Orthorhombic CuAgCd from first principles

CuAgCd was built from Cu2Cd (P63/mmc) by replacing 50% of the Cu by Ag in an ordered pattern.

We optimised the atoms and lattice with plane-wave PBE in GPAW, keeping the symmetry. For comparison we relaxed it with the machine-learned potential PET-OMat-S.

Computing times, on virtual CPUs of a shared server
Method | k-points | One run
PBE (GPAW) | 7×7×4 | 2.1 min on 8 CPUs
r2SCAN (VASP) | 7×7×4 | not given
PET-OMat-S | n/a | under 1 s on 1 CPU
One run is the wall time to compute the 12-atom cell from scratch, at fixed geometry with those k-points, plus any analysis of its bands, orbitals and charges, which differs between methods.

A machine-learned potential finds that this structure, once disturbed, distorts and gains at least 7 meV per atom. The density of states is a broadened average over interpolated bands, and can be 20% or more from the value at the Fermi level itself.

The crystal is orthorhombic (Cmcm). Its primitive cell in extended XYZ format, in Å:
12
Lattice="5.3326 0.1504 0 -2.536 4.6934 0 0 0 8.2197" pbc="T T T"
Ag 0.032 1.63 6.165
Ag 1.395 0.842 2.055
Ag 1.401 4.002 6.165
Ag 2.765 3.214 2.055
Cu 4.041 0.896 2.055
Cu 0 0 0
Cu 0 0 4.11
Cu -1.244 3.948 6.165
Cd 0.051 3.2 3.618
Cd 2.745 1.644 7.728
Cd 2.745 1.644 4.601
Cd 0.051 3.2 0.491

Method | Formation energy (eV/atom) | Volume per atom (Å³) | Density of states within 0.4 eV of E_F (states/eV per atom)
PBE | 0.042 | 17.40 | 0.35
PET-OMat-S | 0.047 | 17.38 | n/a

It has no band gap in PBE.

At 0 K, PET-OMat-S finds it unstable, with imaginary vibration at the zone centre (down to 36i cm⁻¹). In PBE it is unstable against its elements.